Monoclinic ZrPdGe4 from first principles

This crystal was derived from ZrPtGe4 (P2/m; itself made from PtGe2 by substitution) by replacing Pt by Pd.

VASP relaxed the cell in PBEsol, with PBE PAW potentials (Ge_d, Zr_sv, Pd), a 500 eV cutoff, Gaussian smearing of 0.1 eV. A copy was also relaxed with the machine-learned potential PET-OMat-S.

Computing times, on virtual CPUs of a shared Intel Xeon server
Method | k-points | One run
PBEsol (VASP) | 6×13×8 | 2.7 min on 2 CPUs
OFR2 (VASP) | 6×13×8 | 3.5 min on 6 CPUs
PET-OMat-S | n/a | under 1 s on 1 CPU
One run is the wall time to compute the 6-atom cell from scratch, at fixed geometry with those k-points, plus any analysis of its bands, orbitals and charges, which differs between methods.

A machine-learned potential finds that this structure, once disturbed, distorts and gains at least 212 meV per atom. The density of states is a broadened average over interpolated bands, and can be 20% or more from the value at the Fermi level itself.

{"space_group": "P2/m (No. 10)", "abc_angstrom": [5.067, 3.042, 7.04], "angles": [90, 91.77, 90], "sites": [["Ge", "2m", 0.5296, 0, 0.1744], ["Ge", "2n", 0.0048, 0.5, 0.3015], ["Zr", "1h", 0.5, 0.5, 0.5], ["Pd", "1a", 0, 0, 0]]}

Formation energy (eV/atom): PBEsol gives −0.170, PET-OMat-S gives −0.119
Volume per atom (Å³): PBEsol gives 18.07, PET-OMat-S gives 19.10
Density of states at E_F (states/eV per atom): PBEsol gives 0.47

It has no band gap in PBEsol, and the states at the Fermi level are mainly Ge p and Zr d. r2SCAN in the program GPAW has no result, as it relaxes the crystal to another structure.

At 0 K, PET-OMat-S finds it unstable, with imaginary vibration at the zone centre (down to 38i cm⁻¹).